Relaxed structures: TaWSe4

A uniaxial stress strained a sheet of TaWSe4 along a shortest lattice vector. Positive strain is tensile. The atoms and the rest of the lattice relaxed, so that the only stress is the imposed one.

A sheet of TaWSe4, +1.2% uniaxial strain along a shortest lattice vector, relaxed in PBE (GPAW):
6
Lattice="0 -5.881 0 3.4438 0 0 0 0 16.4067" pbc="T T F"
Se 0 -3.937 6.512
Se 1.722 -0.957 6.563
W 0 -5.849 8.203
Ta 1.722 -2.987 8.203
Se 1.722 -0.957 9.843
Se 0 -3.937 9.894

A sheet of TaWSe4, +2.4% uniaxial strain along a shortest lattice vector, relaxed in PBE (GPAW):
6
Lattice="0 -5.8623 0 3.4846 0 0 0 0 16.4067" pbc="T T F"
Se 0 -3.922 6.517
Se 1.742 -0.952 6.569
W 0 -5.834 8.203
Ta 1.742 -2.984 8.203
Se 1.742 -0.952 9.837
Se 0 -3.922 9.889

A sheet of TaWSe4, +4.8% uniaxial strain along a shortest lattice vector, relaxed in PBE (GPAW):
6
Lattice="0 -5.8221 0 3.5663 0 0 0 0 16.4067" pbc="T T F"
Se 0 -3.89 6.527
Se 1.783 -0.941 6.58
W 0 -5.799 8.203
Ta 1.783 -2.975 8.203
Se 1.783 -0.941 9.826
Se 0 -3.89 9.878

A sheet of TaWSe4, +4.8% uniaxial strain along a shortest lattice vector, other dimensions held, relaxed in PBE (GPAW):
6
Lattice="0 -5.8983 0 3.5663 0 0 0 0 16.4067" pbc="T T F"
Se 0 -3.946 6.539
Se 1.783 -0.952 6.584
W 0 -5.88 8.203
Ta 1.783 -3.002 8.203
Se 1.783 -0.952 9.822
Se 0 -3.946 9.866
